HfNb3Pt4Ge4 (Pm)

HfNb3Pt4Ge4 was modelled from HfPtGe (Pnma) by replacing 75% of the Hf by Nb in an ordered pattern.

Method
Structure relaxed by r2SCAN in the program VASP. Relaxed separately: the machine-learned potential MACE-MPA-0.

Computing times, on virtual CPUs of a shared Intel Xeon server
Method | k-points | One run
r2SCAN (VASP) | 5×8×4 | not given
r2SCAN (GPAW) | 5×8×4 | 5.7 min on 8 CPUs
MACE-MPA-0 | n/a | under 1 s on 1 CPU
One run is the wall time to compute the 12-atom cell from scratch, at fixed geometry with those k-points, plus any analysis of its bands, orbitals and charges, which differs between methods.

The density of states is a broadened average over interpolated bands, and can be 20% or more from the value at the Fermi level itself.

Structure
The crystal is monoclinic, Pm (No. 6), with a = 6.511 Å, b = 3.944 Å, c = 7.556 Å, β = 90.2°. Its sites are Ge 1a (0.750, 0, 0.381), 1b (0.240, 1/2, 0.626), 1b (0.739, 1/2, 0.870), 1a (0.266, 0, 0.122); Nb 1a (0.526, 0, 0.673), 1b (0.470, 1/2, 0.332), 1a (0.032, 0, 0.823); Hf 1b (0.972, 1/2, 0.177); Pt 1a (0.658, 0, 0.066), 1b (0.350, 1/2, 0.939), 1b (0.851, 1/2, 0.560), 1a (0.146, 0, 0.433).

Properties
Formation energy (eV/atom): r2SCAN gives −0.687, MACE-MPA-0 gives −0.660
Volume per atom (Å³): r2SCAN gives 16.17, MACE-MPA-0 gives 16.24
Bulk modulus (GPa): MACE-MPA-0 gives 211
Density of states within 0.4 eV of E_F (states/eV per atom): r2SCAN gives 0.52

It has no band gap in r2SCAN, and the states at the Fermi level are mainly Nb d and Pt d.

Stability
At 0 K, MACE-MPA-0 finds no imaginary vibration in a supercell of 48 atoms.